Relaxed structures: Ca2SnF8

Shear strain was applied to Ca2SnF8 between [010] and [001]. The strain is the decrease of the right angle between them, in hundredths of a radian. Indices refer to the conventional cell of the ordered crystal (C2/m). Only the atoms relaxed in the strained cells.

Ca2SnF8 (C2/m), relaxed in r2SCAN (our DFT code):
{"group": "C2/m", "cell": {"a": 9.646, "b": 7.324, "c": 4.542, "beta": 108.61}, "sites": [["Ca", "4i", 0.1554, 0.5, 0.3562], ["F", "4i", 0.0895, 0.5, 0.8057], ["F", "4i", 0.1256, 0, 0.742], ["F", "8j", 0.1349, 0.1862, 0.2584], ["Sn", "2a", 0, 0, 0]]}

Ca2SnF8 (C2/m), relaxed in SCAN+rVV10 (VASP):
{"group": "C2/m", "cell": {"a": 9.627, "b": 7.29, "c": 4.517, "beta": 108.81}, "sites": [["Ca", "4i", 0.157, 0.5, 0.3587], ["F", "4i", 0.09, 0.5, 0.8074], ["F", "4i", 0.1242, 0, 0.7368], ["F", "8j", 0.1372, 0.1865, 0.2585], ["Sn", "2a", 0, 0, 0]]}

Ca2SnF8 (C2/m), relaxed in vdW-DF (SIESTA):
{"group": "C2/m", "cell": {"a": 9.916, "b": 7.515, "c": 4.661, "beta": 107.97}, "sites": [["Ca", "4i", 0.1532, 0.5, 0.3536], ["F", "4i", 0.0885, 0.5, 0.8028], ["F", "4i", 0.1255, 0, 0.7369], ["F", "8j", 0.137, 0.1874, 0.2561], ["Sn", "2a", 0, 0, 0]]}

Ca2SnF8 (C2/m), +0.75% shear strain between [010] and [001], relaxed in r2SCAN (our DFT code):
{"group": "P-1", "cell": {"a": 4.542, "b": 6.049, "c": 6.063, "alpha": 74.41, "beta": 75.05, "gamma": 75.55}, "sites": [["Ca", "2i", 0.3561, 0.3451, 0.3441], ["F", "2i", 0.1944, 0.5905, 0.5884], ["F", "2i", 0.2569, 0.6788, 0.0506], ["F", "2i", 0.2581, 0.1256, 0.1257], ["F", "2i", 0.2598, 0.0522, 0.6789], ["Sn", "1a", 0, 0, 0]]}

Ca2SnF8 (C2/m), +0.75% shear strain between [010] and [001], relaxed in PBEsol (our DFT code):
{"group": "P-1", "cell": {"a": 4.532, "b": 6.056, "c": 6.07, "alpha": 74.53, "beta": 75.12, "gamma": 75.62}, "sites": [["Ca", "2i", 0.354, 0.3465, 0.3454], ["F", "2i", 0.1957, 0.5895, 0.5876], ["F", "2i", 0.2577, 0.6779, 0.0509], ["F", "2i", 0.2584, 0.1266, 0.1269], ["F", "2i", 0.2605, 0.0528, 0.678], ["Sn", "1a", 0, 0, 0]]}

Ca2SnF8 (C2/m), +0.75% shear strain between [010] and [001], relaxed in SCAN+rVV10 (VASP):
{"group": "P-1", "cell": {"a": 4.517, "b": 6.031, "c": 6.045, "alpha": 74.28, "beta": 74.85, "gamma": 75.36}, "sites": [["Ca", "2i", 0.3588, 0.344, 0.3424], ["F", "2i", 0.1924, 0.5912, 0.589], ["F", "2i", 0.257, 0.6761, 0.0483], ["F", "2i", 0.2601, 0.0504, 0.6763], ["F", "2i", 0.2632, 0.1242, 0.1243], ["Sn", "1a", 0, 0, 0]]}

Ca2SnF8 (C2/m), +0.75% shear strain between [010] and [001], relaxed in vdW-DF (SIESTA):
{"group": "P-1", "cell": {"a": 4.662, "b": 6.213, "c": 6.227, "alpha": 74.31, "beta": 75.52, "gamma": 76.03}, "sites": [["Ca", "2i", 0.3536, 0.3474, 0.3463], ["F", "2i", 0.1973, 0.5901, 0.5869], ["F", "2i", 0.2545, 0.6754, 0.0491], ["F", "2i", 0.2576, 0.0515, 0.6758], ["F", "2i", 0.2632, 0.1252, 0.1258], ["Sn", "1a", 0, 0, 0]]}

Ca2SnF8 (C2/m), +1.5% shear strain between [010] and [001], relaxed in r2SCAN (our DFT code):
{"group": "P-1", "cell": {"a": 4.542, "b": 6.042, "c": 6.07, "alpha": 74.41, "beta": 74.79, "gamma": 75.8}, "sites": [["Ca", "2i", 0.3561, 0.3456, 0.3436], ["F", "2i", 0.1944, 0.5916, 0.5873], ["F", "2i", 0.2554, 0.6788, 0.0498], ["F", "2i", 0.2581, 0.1255, 0.1257], ["F", "2i", 0.2613, 0.053, 0.679], ["Sn", "1a", 0, 0, 0]]}

Ca2SnF8 (C2/m), +1.5% shear strain between [010] and [001], relaxed in PBEsol (our DFT code):
{"group": "P-1", "cell": {"a": 4.532, "b": 6.049, "c": 6.077, "alpha": 74.53, "beta": 74.87, "gamma": 75.88}, "sites": [["Ca", "2i", 0.354, 0.347, 0.3449], ["F", "2i", 0.1957, 0.5904, 0.5867], ["F", "2i", 0.2563, 0.6779, 0.05], ["F", "2i", 0.2584, 0.1265, 0.127], ["F", "2i", 0.2619, 0.0538, 0.678], ["Sn", "1a", 0, 0, 0]]}

Ca2SnF8 (C2/m), +1.5% shear strain between [010] and [001], relaxed in SCAN+rVV10 (VASP):
{"group": "P-1", "cell": {"a": 4.517, "b": 6.024, "c": 6.052, "alpha": 74.28, "beta": 74.6, "gamma": 75.61}, "sites": [["Ca", "2i", 0.3593, 0.3447, 0.3419], ["F", "2i", 0.1922, 0.5923, 0.5879], ["F", "2i", 0.2555, 0.676, 0.0476], ["F", "2i", 0.2617, 0.0513, 0.6764], ["F", "2i", 0.263, 0.1242, 0.1245], ["Sn", "1a", 0, 0, 0]]}

Ca2SnF8 (C2/m), +1.5% shear strain between [010] and [001], relaxed in vdW-DF (SIESTA):
{"group": "P-1", "cell": {"a": 4.662, "b": 6.206, "c": 6.234, "alpha": 74.31, "beta": 75.27, "gamma": 76.28}, "sites": [["Ca", "2i", 0.3536, 0.348, 0.3456], ["F", "2i", 0.1973, 0.5913, 0.5856], ["F", "2i", 0.2531, 0.6753, 0.048], ["F", "2i", 0.259, 0.0525, 0.6758], ["F", "2i", 0.2632, 0.125, 0.126], ["Sn", "1a", 0, 0, 0]]}

Ca2SnF8 (C2/m), +2.25% shear strain between [010] and [001], relaxed in r2SCAN (our DFT code):
{"group": "P-1", "cell": {"a": 4.542, "b": 6.035, "c": 6.077, "alpha": 74.41, "beta": 74.54, "gamma": 76.05}, "sites": [["Ca", "2i", 0.3561, 0.3461, 0.3432], ["F", "2i", 0.1945, 0.5926, 0.5863], ["F", "2i", 0.2539, 0.6787, 0.049], ["F", "2i", 0.258, 0.1255, 0.1258], ["F", "2i", 0.2628, 0.0539, 0.679], ["Sn", "1a", 0, 0, 0]]}

Ca2SnF8 (C2/m), +2.25% shear strain between [010] and [001], relaxed in PBEsol (our DFT code):
{"group": "P-1", "cell": {"a": 4.532, "b": 6.042, "c": 6.084, "alpha": 74.53, "beta": 74.62, "gamma": 76.13}, "sites": [["Ca", "2i", 0.354, 0.3475, 0.3444], ["F", "2i", 0.1957, 0.5913, 0.5858], ["F", "2i", 0.2549, 0.6778, 0.0491], ["F", "2i", 0.2583, 0.1264, 0.1272], ["F", "2i", 0.2634, 0.0548, 0.678], ["Sn", "1a", 0, 0, 0]]}

Ca2SnF8 (C2/m), +2.25% shear strain between [010] and [001], relaxed in SCAN+rVV10 (VASP):
{"group": "P-1", "cell": {"a": 4.518, "b": 6.017, "c": 6.059, "alpha": 74.28, "beta": 74.35, "gamma": 75.86}, "sites": [["Ca", "2i", 0.3596, 0.3452, 0.3415], ["F", "2i", 0.1922, 0.5935, 0.5867], ["F", "2i", 0.2539, 0.6759, 0.0472], ["F", "2i", 0.2629, 0.1243, 0.1244], ["F", "2i", 0.2633, 0.0519, 0.6765], ["Sn", "1a", 0, 0, 0]]}

Ca2SnF8 (C2/m), +2.25% shear strain between [010] and [001], relaxed in vdW-DF (SIESTA):
{"group": "P-1", "cell": {"a": 4.663, "b": 6.199, "c": 6.241, "alpha": 74.31, "beta": 75.02, "gamma": 76.53}, "sites": [["Ca", "2i", 0.3536, 0.3486, 0.3451], ["F", "2i", 0.1974, 0.5928, 0.5841], ["F", "2i", 0.2515, 0.6751, 0.0468], ["F", "2i", 0.2605, 0.0537, 0.6759], ["F", "2i", 0.2632, 0.1246, 0.1263], ["Sn", "1a", 0, 0, 0]]}
